Computed properties of Co4RuNi (P-6m2)

Co4RuNi was derived from Co4PdNi (P-6m2; itself made from Co by substitution) by replacing Pd by Ru.

We optimised the atoms and lattice with plane-wave r2SCAN in our DFT code, keeping the symmetry. For comparison we relaxed it with PBEsol (our DFT code) and the machine-learned potential MACE-MPA-0.

Computing times, on virtual CPUs of a shared AMD EPYC server
Method | k-points | One run
r2SCAN (our DFT code) | 16×16×3 | 2.6 min on 1 CPU
PBEsol (our DFT code) | 16×16×3 | 80 s on 1 CPU
r2SCAN+SOC (VASP) | 16×16×3 | not given
r2SCAN+rVV10 (VASP) | 16×16×3 | not given
MS-B86bl (VASP) | 16×16×3 | not given
MACE-MPA-0 | n/a | under 1 s on 1 CPU
PBEsol+DMFT (w2dynamics) | 26×26×6 | not given
One run is the wall time to compute the 6-atom cell from scratch, at fixed geometry with those k-points, plus any analysis of its bands, orbitals and charges, which differs between methods. DMFT's k-points and times are for primitive cells, which can have fewer atoms, and one run covers its bands and all the iterations of its loop.

r2SCAN tends to overstate a metal's moments. The spins were started parallel, and another order may lie lower.

data_Co4RuNi
_symmetry_space_group_name_H-M 'P-6m2'
_symmetry_Int_Tables_number 187
_cell_length_a 2.541
_cell_length_b 2.541
_cell_length_c 12.136
_cell_angle_alpha 90
_cell_angle_beta 90
_cell_angle_gamma 120
loop_
_atom_site_label
_atom_site_fract_x
_atom_site_fract_y
_atom_site_fract_z
Co1 0.3333 0.6667 0.1765
Co2 0.6667 0.3333 0.3353
Ni1 0.3333 0.6667 0.5
Ru1 0.6667 0.3333 0

Property | Method and value
Formation energy (eV/atom) | r2SCAN gives 0.090, PBEsol gives 0.085, MACE-MPA-0 gives 0.086
Spin moment per atom (μB) | r2SCAN gives 1.28, PBEsol gives 1.09
Volume per atom (Å³) | r2SCAN gives 11.31, PBEsol gives 11.00, MACE-MPA-0 gives 11.51
Bulk modulus (GPa) | r2SCAN gives 231, PBEsol gives 251, MACE-MPA-0 gives 209

It has no band gap in r2SCAN, and the states at the Fermi level are mainly Co d and Ru d. The hybrid HSEsol in our DFT code has no result, as its electronic state failed the program's own checks. The hybrid HSE06 in our DFT code has no result, as its electronic state failed the program's own checks. Dynamical mean-field theory (PBEsol+DMFT in w2dynamics; U = 7.3 eV and J = 0.88 eV on Co d; U = 8.5 eV and J = 0.93 eV on Ni d; U = 4.7 eV and J = 0.62 eV on Ru d) describes the paramagnet at 600 K. Such results depend on U and J. The paramagnet is a Fermi liquid. It has a mass enhancement of 2.1 and unscreened d moments of up to 0.8 μB.

At 0 K, PBEsol finds no imaginary vibration at the zone centre. In r2SCAN it is unstable against its elements.